Relaxed structures: Sr3ZrHf2O9

Biaxial strain was applied to Sr3ZrHf2O9 in the (110) plane. Positive strain is tensile. The atoms and the rest of the lattice relaxed, so that the only stress is the imposed one.

Sr3ZrHf2O9 (P4/mmm), -0.75% biaxial strain in the (110) plane, relaxed in r2SCAN (VASP):
{"group": "Cmmm", "cell": {"a": 5.783, "b": 5.858, "c": 12.271}, "sites": [["Hf", "4l", 0, 0.5, 0.1659], ["O", "2b", 0, 0.5, 0], ["O", "4f", 0.25, 0.25, 0.5], ["O", "4l", 0, 0.5, 0.3317], ["O", "8m", 0.25, 0.25, 0.1659], ["Sr", "2a", 0, 0, 0], ["Sr", "4k", 0, 0, 0.3318], ["Zr", "2c", 0, 0.5, 0.5]]}

Sr3ZrHf2O9 (P4/mmm), -0.75% biaxial strain in the (110) plane, relaxed in PBEsol (Quantum ESPRESSO):
{"group": "Cmmm", "cell": {"a": 5.774, "b": 5.849, "c": 12.25}, "sites": [["Hf", "4l", 0, 0.5, 0.1662], ["O", "2b", 0, 0.5, 0], ["O", "4f", 0.25, 0.25, 0.5], ["O", "4l", 0, 0.5, 0.3325], ["O", "8m", 0.25, 0.25, 0.1663], ["Sr", "2a", 0, 0, 0], ["Sr", "4k", 0, 0, 0.3328], ["Zr", "2c", 0, 0.5, 0.5]]}

Sr3ZrHf2O9 (P4/mmm), -1.5% biaxial strain in the (110) plane, relaxed in r2SCAN (VASP):
{"group": "Cmmm", "cell": {"a": 5.74, "b": 5.889, "c": 12.178}, "sites": [["Hf", "4l", 0, 0.5, 0.1659], ["O", "2b", 0, 0.5, 0], ["O", "4f", 0.25, 0.25, 0.5], ["O", "4l", 0, 0.5, 0.3317], ["O", "8m", 0.25, 0.25, 0.166], ["Sr", "2a", 0, 0, 0], ["Sr", "4k", 0, 0, 0.332], ["Zr", "2c", 0, 0.5, 0.5]]}

Sr3ZrHf2O9 (P4/mmm), -1.5% biaxial strain in the (110) plane, relaxed in PBEsol (Quantum ESPRESSO):
{"group": "Cmmm", "cell": {"a": 5.73, "b": 5.881, "c": 12.158}, "sites": [["Hf", "4l", 0, 0.5, 0.1663], ["O", "2b", 0, 0.5, 0], ["O", "4f", 0.25, 0.25, 0.5], ["O", "4l", 0, 0.5, 0.3326], ["O", "8m", 0.25, 0.25, 0.1663], ["Sr", "2a", 0, 0, 0], ["Sr", "4k", 0, 0, 0.3329], ["Zr", "2c", 0, 0.5, 0.5]]}

Sr3ZrHf2O9 (P4/mmm), -2.25% biaxial strain in the (110) plane, relaxed in r2SCAN (VASP):
{"group": "Cmmm", "cell": {"a": 5.696, "b": 5.92, "c": 12.086}, "sites": [["Hf", "4l", 0, 0.5, 0.166], ["O", "2b", 0, 0.5, 0], ["O", "4f", 0.25, 0.25, 0.5], ["O", "4l", 0, 0.5, 0.3318], ["O", "8m", 0.25, 0.25, 0.166], ["Sr", "2a", 0, 0, 0], ["Sr", "4k", 0, 0, 0.3321], ["Zr", "2c", 0, 0.5, 0.5]]}

Sr3ZrHf2O9 (P4/mmm), -2.25% biaxial strain in the (110) plane, relaxed in PBEsol (Quantum ESPRESSO):
{"group": "Cmmm", "cell": {"a": 5.687, "b": 5.913, "c": 12.065}, "sites": [["Hf", "4l", 0, 0.5, 0.1663], ["O", "2b", 0, 0.5, 0], ["O", "4f", 0.25, 0.25, 0.5], ["O", "4l", 0, 0.5, 0.3326], ["O", "8m", 0.25, 0.25, 0.1664], ["Sr", "2a", 0, 0, 0], ["Sr", "4k", 0, 0, 0.333], ["Zr", "2c", 0, 0.5, 0.5]]}

Sr3ZrHf2O9 (P4/mmm), -2.25% biaxial strain in the (110) plane, other dimensions held, relaxed in r2SCAN (VASP):
{"group": "Cmmm", "cell": {"a": 5.696, "b": 5.827, "c": 12.086}, "sites": [["Hf", "4l", 0, 0.5, 0.166], ["O", "2b", 0, 0.5, 0], ["O", "4f", 0.25, 0.25, 0.5], ["O", "4l", 0, 0.5, 0.3318], ["O", "8m", 0.25, 0.25, 0.166], ["Sr", "2a", 0, 0, 0], ["Sr", "4k", 0, 0, 0.332], ["Zr", "2c", 0, 0.5, 0.5]]}

Sr3ZrHf2O9 (P4/mmm), -2.25% biaxial strain in the (110) plane, other dimensions held, relaxed in PBEsol (Quantum ESPRESSO):
{"group": "Cmmm", "cell": {"a": 5.687, "b": 5.817, "c": 12.065}, "sites": [["Hf", "4l", 0, 0.5, 0.1663], ["O", "2b", 0, 0.5, 0], ["O", "4f", 0.25, 0.25, 0.5], ["O", "4l", 0, 0.5, 0.3326], ["O", "8m", 0.25, 0.25, 0.1664], ["Sr", "2a", 0, 0, 0], ["Sr", "4k", 0, 0, 0.3329], ["Zr", "2c", 0, 0.5, 0.5]]}
